Relaxed structures: Ba2LiOsO6

One point defect at a time was put into Ba2LiOsO6: Li vacancy; Ba vacancy; Li-on-Os antisite. The perfect cell has 40 atoms. Its lattice was held, and the atoms relaxed.

Ba2LiOsO6 (Fm-3m), relaxed in r2SCAN (VASP):
{"group": "Fm-3m", "cell": {"a": 8.092}, "sites": [["Ba", "8c", 0.25, 0.25, 0.25], ["Li", "4b", 0, 0, 0.5], ["O", "24e", 0, 0, 0.2345], ["Os", "4a", 0, 0, 0]]}

A neutral Li vacancy in Ba2LiOsO6 (Fm-3m), 40-atom cell, relaxed in r2SCAN (VASP):
{"group": "Pm-3m", "cell": {"a": 8.092}, "sites": [["Ba", "8g", 0.252, 0.252, 0.252], ["Li", "3d", 0, 0, 0.5], ["O", "6e", 0, 0, 0.2339], ["O", "6f", 0.2281, 0.5, 0.5], ["O", "12h", 0, 0.2647, 0.5], ["Os", "1a", 0, 0, 0], ["Os", "3c", 0, 0.5, 0.5]]}

A neutral Li vacancy in Ba2LiOsO6 (Fm-3m), 40-atom cell, relaxed in PBEsol (Quantum ESPRESSO):
{"group": "Pm-3m", "cell": {"a": 8.049}, "sites": [["Ba", "8g", 0.2523, 0.2523, 0.2523], ["Li", "3d", 0, 0, 0.5], ["O", "6e", 0, 0, 0.2342], ["O", "6f", 0.2292, 0.5, 0.5], ["O", "12h", 0, 0.2648, 0.5], ["Os", "1a", 0, 0, 0], ["Os", "3c", 0, 0.5, 0.5]]}

A neutral Ba vacancy in Ba2LiOsO6 (Fm-3m), 40-atom cell, relaxed in r2SCAN (VASP):
{"group": "P-43m", "cell": {"a": 8.092}, "sites": [["Ba", "1a", 0, 0, 0], ["Ba", "3c", 0, 0.5, 0.5], ["Ba", "3d", 0, 0, 0.5], ["Li", "4e", 0.2541, 0.2541, 0.2541], ["O", "12i", 0.0176, 0.2501, 0.7499], ["O", "12i", 0.2464, 0.2464, 0.5176], ["Os", "4e", 0.2535, 0.2535, 0.7465]]}

A neutral Ba vacancy in Ba2LiOsO6 (Fm-3m), 40-atom cell, relaxed in PBEsol (Quantum ESPRESSO):
{"group": "P-43m", "cell": {"a": 8.049}, "sites": [["Ba", "1a", 0, 0, 0], ["Ba", "3c", 0, 0.5, 0.5], ["Ba", "3d", 0, 0, 0.5], ["Li", "4e", 0.2556, 0.2556, 0.2556], ["O", "12i", 0.0171, 0.2498, 0.7502], ["O", "12i", 0.2461, 0.2461, 0.5175], ["Os", "4e", 0.2528, 0.2528, 0.7472]]}

A neutral Li-on-Os antisite in Ba2LiOsO6 (Fm-3m), 40-atom cell, relaxed in r2SCAN (VASP):
{"group": "Pm-3m", "cell": {"a": 8.092}, "sites": [["Ba", "8g", 0.2345, 0.2345, 0.2345], ["Li", "1a", 0, 0, 0], ["Li", "1b", 0.5, 0.5, 0.5], ["Li", "3d", 0, 0, 0.5], ["O", "6e", 0, 0, 0.2559], ["O", "6f", 0.2292, 0.5, 0.5], ["O", "12h", 0, 0.269, 0.5], ["Os", "3c", 0, 0.5, 0.5]]}

A neutral Li-on-Os antisite in Ba2LiOsO6 (Fm-3m), 40-atom cell, relaxed in PBEsol (Quantum ESPRESSO):
{"group": "Pm-3m", "cell": {"a": 8.049}, "sites": [["Ba", "8g", 0.2345, 0.2345, 0.2345], ["Li", "1a", 0, 0, 0], ["Li", "1b", 0.5, 0.5, 0.5], ["Li", "3d", 0, 0, 0.5], ["O", "6e", 0, 0, 0.2557], ["O", "6f", 0.2296, 0.5, 0.5], ["O", "12h", 0, 0.2684, 0.5], ["Os", "3c", 0, 0.5, 0.5]]}
